Relaxed structures: Sb2SSeI2

In Sb2SSeI2, one Se atom in 4 was replaced by Te or Bi. All runs used one cell of 24 atoms, in which the atoms and the lattice relaxed.

Te substituting for Se in Sb2SSeI2 (Pmc21), 1 in 4, relaxed in PBE+D3(BJ) (VASP):
24
Lattice="-8.189 0 0 4.0945 0.0445 8.6081 0 10.3406 0.0534" pbc="T T T"
I -2.047 0.848 0.166
I -6.142 0.898 0.252
Sb -6.142 6.507 1.107
Sb -2.047 6.494 1.175
S -4.086 8.244 1.392
S -0.008 8.244 1.392
Se -6.142 3.117 2.879
Se -2.047 3.118 2.87
Sb -4.094 1.26 3.265
Sb -0.001 1.26 3.265
I -4.079 5.921 4.22
I -0.016 5.921 4.22
I 2.047 9.539 4.444
I -2.047 9.537 4.493
Sb -2.047 3.841 5.4
Sb 2.047 3.816 5.411
S -4.096 2.099 5.66
S 0.002 2.099 5.66
Te 2.047 7.213 7.045
Se -2.047 7.327 7.197
Sb -4.056 9.209 7.645
Sb -0.038 9.209 7.645
I -4.077 4.45 8.569
I -0.017 4.45 8.569

Bi substituting for Se in Sb2SSeI2 (Pmc21), 1 in 4, relaxed in PBE+D3(BJ) (VASP):
24
Lattice="-8.1957 0 0 4.0978 0.176 8.6472 0 10.2809 0.2121" pbc="T T T"
I -2.049 0.929 0.187
I -6.147 1.129 0.218
Sb -6.147 6.51 1.264
Sb -2.049 6.627 1.356
S -4.131 8.28 1.582
S 0.033 8.28 1.582
Se -6.147 3.149 2.928
Se -2.049 3.154 2.942
Sb -4.09 1.278 3.231
Sb -0.007 1.278 3.231
I -4.081 5.874 4.409
I -0.017 5.874 4.409
I 2.049 9.465 4.547
I -2.049 9.471 4.584
Sb -2.049 3.734 5.516
Sb 2.049 3.737 5.493
S -4.103 2.011 5.672
S 0.005 2.011 5.672
Bi 2.049 7.248 7.069
Se -2.049 7.485 7.393
Sb -4.061 9.299 7.859
Sb -0.037 9.299 7.859
I -4.118 4.681 8.654
I 0.02 4.681 8.654
